Relaxed structures: Pr2Ti2O5S2

In Pr2Ti2O5S2, every Ti atom was replaced by Zr or Hf. Each began in the structure of Pr2Ti2O5S2, and the atoms and the lattice relaxed within its symmetry.

Pr2Ti2O5S2 (I4/mmm), spin-polarized, relaxed in PBEsol (VASP):
{"group": "I4/mmm", "cell": {"a": 3.817, "c": 22.895}, "sites": [["O", "2a", 0, 0, 0], ["O", "8g", 0, 0.5, 0.0984], ["Pr", "4e", 0, 0, 0.3336], ["S", "4e", 0, 0, 0.2048], ["Ti", "4e", 0, 0, 0.0785]]}

Pr2Hf2O5S2 (I4/mmm), held on the lattice of Pr2Ti2O5S2, spin-polarized, relaxed in PBEsol (VASP):
{"group": "I4/mmm", "cell": {"a": 3.817, "c": 22.895}, "sites": [["Hf", "4e", 0, 0, 0.0825], ["O", "2a", 0, 0, 0], ["O", "8g", 0, 0.5, 0.1072], ["Pr", "4e", 0, 0, 0.3253], ["S", "4e", 0, 0, 0.2073]]}
